Relaxed structures: TiGe2

Biaxial strain was applied to TiGe2 in the (001) plane. Positive strain is tensile. The atoms and the rest of the lattice relaxed, so that the only stress is the imposed one.

TiGe2 (Fddd), -0.75% biaxial strain in the (001) plane, relaxed in r2SCAN (VASP):
{"group": "Fddd", "origin": 2, "cell": {"a": 5.006, "b": 8.558, "c": 8.767}, "sites": [["Ge", "16f", 0.125, 0.2929, 0.125], ["Ti", "8b", 0.125, 0.125, 0.625]]}

TiGe2 (Fddd), -0.75% biaxial strain in the (001) plane, relaxed in PBEsol (GPAW):
{"group": "Fddd", "origin": 2, "cell": {"a": 4.965, "b": 8.461, "c": 8.756}, "sites": [["Ge", "16f", 0.125, 0.2935, 0.125], ["Ti", "8b", 0.125, 0.125, 0.625]]}

TiGe2 (Fddd), -1.5% biaxial strain in the (001) plane, relaxed in r2SCAN (VASP):
{"group": "Fddd", "origin": 2, "cell": {"a": 4.969, "b": 8.493, "c": 8.798}, "sites": [["Ge", "16f", 0.125, 0.2923, 0.125], ["Ti", "8b", 0.125, 0.125, 0.625]]}

TiGe2 (Fddd), -1.5% biaxial strain in the (001) plane, relaxed in PBEsol (GPAW):
{"group": "Fddd", "origin": 2, "cell": {"a": 4.927, "b": 8.397, "c": 8.784}, "sites": [["Ge", "16f", 0.125, 0.2929, 0.125], ["Ti", "8b", 0.125, 0.125, 0.625]]}

TiGe2 (Fddd), -2.25% biaxial strain in the (001) plane, relaxed in r2SCAN (VASP):
{"group": "Fddd", "origin": 2, "cell": {"a": 4.931, "b": 8.429, "c": 8.83}, "sites": [["Ge", "16f", 0.125, 0.2916, 0.125], ["Ti", "8b", 0.125, 0.125, 0.625]]}

TiGe2 (Fddd), -2.25% biaxial strain in the (001) plane, relaxed in PBEsol (GPAW):
{"group": "Fddd", "origin": 2, "cell": {"a": 4.89, "b": 8.333, "c": 8.814}, "sites": [["Ge", "16f", 0.125, 0.2923, 0.125], ["Ti", "8b", 0.125, 0.125, 0.625]]}

TiGe2 (Fddd), -2.25% biaxial strain in the (001) plane, other dimensions held, relaxed in r2SCAN (VASP):
{"group": "Fddd", "origin": 2, "cell": {"a": 4.931, "b": 8.429, "c": 8.737}, "sites": [["Ge", "16f", 0.125, 0.2922, 0.125], ["Ti", "8b", 0.125, 0.125, 0.625]]}

TiGe2 (Fddd), -2.25% biaxial strain in the (001) plane, other dimensions held, relaxed in PBEsol (GPAW):
{"group": "Fddd", "origin": 2, "cell": {"a": 4.89, "b": 8.333, "c": 8.727}, "sites": [["Ge", "16f", 0.125, 0.2927, 0.125], ["Ti", "8b", 0.125, 0.125, 0.625]]}
